Ni6GaBi (Pmm2)

The starting structure is that of Cu3Sn (Pmmn), with Cu replaced by Ni and Sn replaced by equal parts of Ga and Bi in one ordered arrangement.

How was it computed?
The geometry is from PBE (GPAW, 600 eV cutoff) under symmetry constraints. Values from the machine-learned potential PET-OMat-S follow a separate relaxation.

Computing times, on virtual CPUs of a shared server
Method | k-points | One run
PBE (GPAW) | 9×7×8 | 4 min on 8 CPUs
PET-OMat-S | n/a | under 1 s on 1 CPU
One run is the wall time to compute the 8-atom cell from scratch, at fixed geometry with those k-points, plus any analysis of its bands, orbitals and charges, which differs between methods.

The density of states is a broadened average over interpolated bands, and can be 20% or more from the value at the Fermi level itself. The properties listed below are for a state with no moment on Ni.

Where are the atoms?
The crystal is orthorhombic (Pmm2). Its primitive cell in JSON:
{"lattice_angstrom": [[0.0, 4.2283, 0.0], [0.0, 0.0, 5.353], [4.5072, 0.0, 0.0]], "species": ["Ni", "Ni", "Ni", "Ni", "Ni", "Ni", "Ga", "Bi"], "fractional": [[0.5, 0.0, 0.3201], [0.0, 0.7681, 0.1642], [0.5, 0.7638, 0.8257], [0.0, 0.2319, 0.1642], [0.5, 0.2362, 0.8257], [0.0, 0.5, 0.706], [0.0, 0.0, 0.6691], [0.5, 0.5, 0.3248]]}

What does the calculation predict?
Property | PBE | PET-OMat-S
Formation energy (eV/atom) | −0.047 | −0.027
Volume per atom (Å³) | 12.75 | 12.67
Bulk modulus (GPa) | n/a | 157
Density of states at E_F (states/eV per atom) | 0.80 | n/a

It has no band gap in PBE, and the states at the Fermi level are mainly Ni d.

What is known of its stability?
At 0 K, PET-OMat-S finds no imaginary vibration in a supercell of 64 atoms.